Computed properties of Zn6TeS4Se (Cm)

This crystal was built from Cd6S5Se (P31m; itself made from CdS by substitution) by replacing 20% of the S by Te in an ordered pattern, then replacing Cd by Zn.

The geometry is from r2SCAN (our DFT code, 500 eV cutoff) under symmetry constraints. Single-point runs followed with the hybrid HSE06 (our DFT code). Values from PBEsol (our DFT code) follow a separate relaxation.

Computing times, on virtual CPUs of a shared AMD EPYC server
Method | k-points | One run
r2SCAN (our DFT code) | 4×4×4 | 1.7 min on 1 CPU
PBEsol (our DFT code) | 4×4×4 | 69 s on 1 CPU
GLLB-SC (GPAW) | 4×4×4 | not given
B1WC (VASP) | 3×3×2 | not given
HSE06 (our DFT code) | 3×3×2 | 2 min on 1 CPU
One run is the wall time to compute the 12-atom cell from scratch, at fixed geometry with those k-points, plus any analysis of its bands, orbitals and charges, which differs between methods.

Spin-orbit coupling is left out of the properties listed below, though the crystal holds Te. The formation energy's elemental references include the S8 molecule.

The crystal is monoclinic (Cm). Its primitive cell in POSCAR format:
Zn6TeS4Se
1.0
6.7938 0.004 -0.0001
-3.3934 5.8776 0.0001
-0.0001 0.0001 6.4356
Te S Se Zn
1 4 1 6
Direct
0 0.664 0.8741
0.3373 0.3375 0.8758
0.3427 0.6664 0.3763
0.6627 0.0002 0.8758
0.6573 0.3237 0.3763
0 0.0081 0.3757
0 0.6537 0.4686
0 0.0305 0.9955
0.3448 0.3441 0.5096
0.3624 0.6674 0.0124
0.6552 0.9993 0.5096
0.6376 0.305 0.0124

Property | r2SCAN | HSE06 | PBEsol
Band gap (eV) | 2.29 | 2.87 | 1.69
Formation energy (eV/atom) | −0.874 | n/a | −0.709
Volume per atom (Å³) | 21.42 | n/a | 21.00
Mean static permittivity | 9.1 | n/a | 9.7
Bulk modulus (GPa) | n/a | n/a | 70

In r2SCAN the gap is direct; the valence edge is mainly S p and Te p; the conduction edge is mainly Zn s and S s.

At 0 K, r2SCAN finds no imaginary vibration at the zone centre.